Relaxed structures: FeCoNi

The amount of Zn in FeCoNi was varied, by putting it in place of one Co atom in cells of 27 and 12 atoms. In each cell the atoms and the lattice relaxed.

Zn substituting for Co in FeCoNi (P3m1), 11.1% Zn, spin-polarized, relaxed in PBEsol (VASP):
{"group": "R3m", "cell": {"a": 7.399, "c": 18.307}, "sites": [["Co", "3a", 0, 0, 0.3335], ["Co", "3a", 0, 0, 0.6669], ["Co", "18c", 0.0006, 0.3397, 0.0004], ["Fe", "9b", 0.108, 0.554, 0.5554], ["Fe", "9b", 0.1108, 0.5554, 0.8879], ["Fe", "9b", 0.111, 0.2219, 0.5549], ["Ni", "9b", 0.2204, 0.4407, 0.7783], ["Ni", "9b", 0.2211, 0.1106, 0.778], ["Ni", "9b", 0.2216, 0.4431, 0.1104], ["Zn", "3a", 0, 0, 0.0026]]}

Zn substituting for Co in FeCoNi (P3m1), 25% Zn, spin-polarized, relaxed in PBEsol (VASP):
{"group": "P3m1", "cell": {"a": 4.951, "c": 6.107}, "sites": [["Co", "3d", 0.0016, 0.5008, 0.0018], ["Fe", "1c", "2/3", "1/3", 0.3383], ["Fe", "3d", 0.1677, 0.3355, 0.3348], ["Ni", "1b", "1/3", "2/3", 0.6708], ["Ni", "3d", 0.337, 0.1685, 0.6633], ["Zn", "1a", 0, 0, 0.991]]}
